Computed properties of Zn2HgS3 (P1)

Zn2HgS3 was modelled from HgS (P3221) by replacing 66.7% of the Hg by Zn in an ordered pattern.

We optimised the atoms and lattice with plane-wave rVV10 in our DFT code. We then ran the hybrid HSE06+D3(BJ) (VASP) on the result. For comparison we relaxed it with the machine-learned potential PET-MAD-S 1.6+D3(BJ).

Computing times, on virtual CPUs of a shared AMD EPYC server
Method | k-points | One run
rVV10 (our DFT code) | 6×6×6 | 3.4 min on 1 CPU
r2SCAN+D3(BJ) (our DFT code) | 6×6×6 | 73 s on 2 CPUs
TASK (VASP) | 6×6×6 | not given
DD-r2SCANH (our DFT code) | 3×3×3 | 1.7 min on 2 CPUs
HSE06+D3(BJ) (VASP) | 3×3×3 | not given
PET-MAD-S 1.6+D3(BJ) | n/a | under 1 s on 1 CPU
One run is the wall time to compute the 12-atom cell from scratch, at fixed geometry with those k-points, plus any analysis of its bands, orbitals and charges, which differs between methods. One run of DD-r2SCANH (our DFT code) leaves out the run for its permittivity.

Spin-orbit coupling is left out of the properties listed below, though the crystal holds Hg. The formation energy's elemental references include the S8 molecule. The geometry comes from the rVV10 functional, which tends to make lattice constants too large, by up to about 3%.

The crystal is triclinic (P1). Its primitive cell in fractional coordinates:
a, b, c = 3.904, 6.987, 9.927 Å; α, β, γ = 110.43°, 103.52°, 87.25°
S 0.8667 0.841 0.1782
S 0.3297 0.3537 0.1582
S 0.8815 0.4049 0.8125
S 0.4491 0.9339 0.8332
S 0.5058 0.9903 0.5114
S 0.0417 0.5252 0.5109
Zn 0.1064 0.0962 0.6703
Zn 0.6244 0.6236 0.6636
Zn 0.1066 0.6744 0.3416
Zn 0.7884 0.2194 0.9955
Hg 0.4712 0.1665 0.333
Hg 0.3285 0.671 0.9917

Band gap (eV): rVV10 gives 0.71, HSE06+D3(BJ) gives 1.68
Formation energy (eV/atom): rVV10 gives −0.534, PET-MAD-S 1.6+D3(BJ) gives −0.652
Volume per atom (Å³): rVV10 gives 20.54, PET-MAD-S 1.6+D3(BJ) gives 19.26
Bulk modulus (GPa): rVV10 gives 49, PET-MAD-S 1.6+D3(BJ) gives 66

In rVV10 the gap is indirect; the valence edge is mainly S p; the conduction edge is mainly S p, Zn s and S s.

At 0 K, rVV10 finds no imaginary vibration at the zone centre.